Crystal record: CsRb7Te4 (Pm)

This crystal was modelled from Cs2Te (Pnma) by replacing 87.5% of the Cs by Rb in an ordered pattern.

Method
r2SCAN: meta-GGA DFT (our DFT code), gave the structure
HSE06: hybrid DFT (VASP), at the r2SCAN geometry
PBEsol: plane-wave DFT (our DFT code), relaxed for itself

Computing times, on virtual CPUs of a shared AMD EPYC server
Method | k-points | One run
r2SCAN (our DFT code) | 3×4×2 | 95 s on 1 CPU
PBEsol (our DFT code) | 3×4×2 | 64 s on 1 CPU
r2SCAN+D3(BJ) (our DFT code) | 3×4×2 | 60 s on 1 CPU
SCAN+rVV10 (VASP) | 3×4×2 | not given
HSE06 (VASP) | 2×3×1 | not given
One run is the wall time to compute the 12-atom cell from scratch, at fixed geometry with those k-points, plus any analysis of its bands, orbitals and charges, which differs between methods.

Spin-orbit coupling is left out of the properties listed below, though the crystal holds Te.

Properties
Property | r2SCAN | HSE06 | PBEsol
Band gap (eV) | 2.21 | 2.50 | 1.72
Formation energy (eV/atom) | −1.200 | n/a | −0.979
Volume per atom (Å³) | 47.61 | n/a | 45.55
Bulk modulus (GPa) | n/a | n/a | 12
Harmonic-mean electron mass (m_e) | 0.276 | n/a | 0.244
Harmonic-mean hole mass (m_e) | 1.61 | n/a | 1.32

In r2SCAN the gap is direct; the valence edge is mainly Te p; the conduction edge is mainly Rb s and Te s.

Stability
At 0 K, r2SCAN finds a vibration that is very soft or unstable. Its r2SCAN energy of mixing from Cs2Te and Rb2Te in the Pnma structure is +10 meV/atom.

Structure
Monoclinic, Pm (No. 6), with a = 9.079 Å, b = 5.615 Å, c = 11.207 Å, β = 90.6°
Te 1b (0.737, 1/2, 0.6143), 1a (0.253, 0, 0.3759), 1a (0.754, 0, 0.1155), 1b (0.248, 1/2, 0.8928)
Rb 1b (0.527, 1/2, 0.3200), 1a (0.472, 0, 0.6705), 1a (0.973, 0, 0.8337), 1b (0.032, 1/2, 0.1766), 1b (0.650, 1/2, 0.9287), 1a (0.355, 0, 0.0708), 1a (0.849, 0, 0.4282)
Cs 1b (0.151, 1/2, 0.5730)